Relaxed structures from a DFT study of GaAs (F-43m) with Mg on 3.12% of the Ga sites (6.9×10²⁰ cm⁻³); periodic array of neutral dopants, at the undoped r2SCAN lattice

They can include metastable forms, forms that only their symmetry keeps from distorting, and reference structures, such as a clean host or a free molecule. Many lattices were held, and may come from another functional.

A doped cell (32 As, 31 Ga and 1 Mg atoms), relaxed in r2SCAN on the undoped crystal's lattice:
64
Lattice="11.336 0 0 0 11.336 0 0 0 11.336" pbc="T T T"
Mg 0 0.001 0
Ga 5.668 0 0
Ga 2.842 2.841 0.024
Ga -0.001 5.667 0
Ga 5.667 5.667 0.001
Ga 8.495 8.495 0.025
As 7.095 1.415 1.415
As 9.92 4.242 1.415
As 4.264 4.263 1.419
As 1.416 7.092 1.415
As 7.072 7.072 1.418
As 4.243 9.92 1.416
As 1.463 1.464 1.464
As 9.873 9.873 1.463
Ga 2.841 0.024 2.842
Ga 0.027 2.844 2.844
Ga 5.673 2.83 2.83
Ga 2.831 5.672 2.83
Ga 8.506 5.664 2.829
Ga 5.663 8.506 2.83
Ga 11.312 8.494 2.841
Ga 8.493 11.308 2.844
As 9.92 1.416 4.243
As 7.086 4.25 4.25
As 4.25 7.086 4.25
As 1.416 9.92 4.244
As 4.264 1.419 4.263
As 1.421 4.265 4.266
As 9.917 7.073 4.263
As 7.071 9.915 4.266
Ga -0.001 0 5.668
Ga 5.668 0.001 5.668
Ga 2.83 2.829 5.673
Ga 8.506 2.83 5.665
Ga 5.668 5.668 5.668
Ga 11.335 5.668 5.668
Ga 2.831 8.506 5.665
Ga 8.507 8.506 5.673
As 1.415 1.415 7.093
As 7.072 1.42 7.073
As 4.25 4.249 7.086
As 9.916 4.264 7.073
As 1.419 7.072 7.071
As 7.086 7.087 7.087
As 4.264 9.918 7.072
As 9.921 9.92 7.093
Ga 8.495 0.024 8.494
Ga 5.662 2.829 8.506
Ga 11.311 2.842 8.495
Ga 2.83 5.664 8.505
Ga 8.507 5.674 8.506
Ga 0.026 8.494 8.494
Ga 5.67 8.507 8.506
Ga 2.841 11.31 8.495
As 4.243 1.415 9.921
As 9.872 1.464 9.873
As 1.416 4.244 9.92
As 7.07 4.266 9.914
As 4.264 7.071 9.917
As 9.921 7.093 9.921
As 1.463 9.873 9.873
As 7.092 9.92 9.92
Ga 8.492 2.844 11.307
Ga 2.842 8.494 11.31
